Monoclinic Ca5In from first principles

Ca5In was built from Ca5Mg (C2/m) by replacing Mg by In.

The geometry is from r2SCAN (our DFT code, 500 eV cutoff) under symmetry constraints. Values from the hybrid HSE06 (our DFT code), PBEsol (our DFT code) and the machine-learned potential PET-OMat-S follow a separate relaxation.

Computing times, on virtual CPUs of a shared AMD EPYC server
Method | k-points | One run
r2SCAN (our DFT code) | 10×10×5 | 1.7 min on 1 CPU
PBEsol (our DFT code) | 10×10×5 | 52 s on 1 CPU
r2SCAN+SOC (our DFT code) | 10×10×5 | 88 s on 4 CPUs
HSEsol (our DFT code) | 8×8×4 | 53 s on 6 CPUs
HSE06 (our DFT code) | 8×8×4 | 51 s on 6 CPUs
PET-OMat-S | n/a | under 1 s on 1 CPU
One run is the wall time to compute the 6-atom cell from scratch, at fixed geometry with those k-points, plus any analysis of its bands, orbitals and charges, which differs between methods.

r2SCAN: This metal's shear constants change too much with the k-mesh or smearing to give. HSE06 tends to make a metal's bands too wide and its moments too large, so a GGA is often nearer to measurement. The density of states is a broadened average over interpolated bands, and can be 20% or more from the value at the Fermi level itself.

data_Ca5In
_symmetry_space_group_name_H-M 'C2/m'
_symmetry_Int_Tables_number 12
_cell_length_a 13.559
_cell_length_b 4.176
_cell_length_c 8.388
_cell_angle_alpha 90
_cell_angle_beta 108.6
_cell_angle_gamma 90
loop_
_atom_site_label
_atom_site_fract_x
_atom_site_fract_y
_atom_site_fract_z
In1 0 0 0.5
Ca1 0 0 0
Ca2 0.3385 0 0.2003
Ca3 0.6411 0 0.3556

At 0 K, PBEsol finds no imaginary vibration at the zone centre.

Property | r2SCAN | HSE06 | PBEsol | PET-OMat-S
Formation energy (eV/atom) | −0.179 | −0.152 | −0.157 | −0.144
Volume per atom (Å³) | 37.51 | 38.17 | 35.76 | 37.69
Bulk modulus (GPa) | 20 | 20 | 21 | 19
Density of states at E_F (states/eV per atom) | 0.84 | 0.62 | 0.95 | n/a
Highest phonon at Γ (cm⁻¹) | n/a | 167 | 169 | 163

It has no band gap in r2SCAN. It has none in HSEsol or HSE06 either. With 13×13×6 k-points in place of 10×10×5, r2SCAN gives a density of states at E_F of 0.77 states/eV per atom. Local-orbital LDA in the program CP2K has no result, as it relaxes the crystal to another structure.